Crystal record: Ba3PtPd4Au4 (C2/m)

This crystal was built from Ca3PtPd8 (R-3m) by replacing Ca by Ba, then making a 1 + 1 superlattice of Pd and Au (11-20) planes (on the ordered crystal's own axes).

Structure relaxed by r2SCAN in our DFT code. Relaxed separately: the hybrid HSE06 (our DFT code), PBEsol (our DFT code) and the machine-learned potential PET-OMat-S.

Computing times, on virtual CPUs of a shared AMD EPYC server
Method | k-points | One run
r2SCAN (our DFT code) | 6×6×6 | 1.7 min on 2 CPUs
r2SCAN (VASP) | 6×6×6 | not given
PBEsol (our DFT code) | 6×6×6 | 2.6 min on 1 CPU
MS1 (VASP) | 6×6×6 | not given
r2SCAN+SOC (our DFT code) | 6×6×6 | 85 s on 6 CPUs
HSE06 (our DFT code) | 6×6×6 | 57 s on 16 CPUs
PET-OMat-S | n/a | under 1 s on 1 CPU
One run is the wall time to compute the 12-atom cell from scratch, at fixed geometry with those k-points, plus any analysis of its bands, orbitals and charges, which differs between methods.

HSE06 tends to make a metal's bands too wide and its moments too large, so a GGA is often nearer to measurement. The density of states is a broadened average over interpolated bands, and can be 20% or more from the value at the Fermi level itself.

The crystal is monoclinic (C2/m). Its primitive cell in extended XYZ format, in Å:
12
Lattice="-1.6365 4.6278 -2.8763 1.6365 -4.6278 -2.8763 -9.7052 -0.0381 0" pbc="T T T"
Ba 0 0 0
Ba -5.27 3.317 -2.876
Ba -4.435 -3.355 -2.876
Au -10.243 1.562 -2.876
Au 0.538 -1.6 -2.876
Au -7.561 0.743 -2.876
Au -2.144 -0.781 -2.876
Pd -6.75 -1.578 -4.306
Pd -2.955 1.54 -1.446
Pd -6.75 -1.578 -1.446
Pd -2.955 1.54 -4.306
Pt -4.853 -0.019 -2.876

Formation energy (eV/atom): r2SCAN gives −0.652, HSE06 gives −0.678, PBEsol gives −0.589, PET-OMat-S gives −0.598
Volume per atom (Å³): r2SCAN gives 21.56, HSE06 gives 21.66, PBEsol gives 20.75, PET-OMat-S gives 22.18
Bulk modulus (GPa): PET-OMat-S gives 82
Density of states within 0.4 eV of E_F (states/eV per atom): r2SCAN gives 0.30, HSE06 gives 0.25, PBEsol gives 0.33

It has no band gap in r2SCAN. It has none in HSE06 either.

At 0 K, PET-OMat-S finds no imaginary vibration in a supercell of 48 atoms.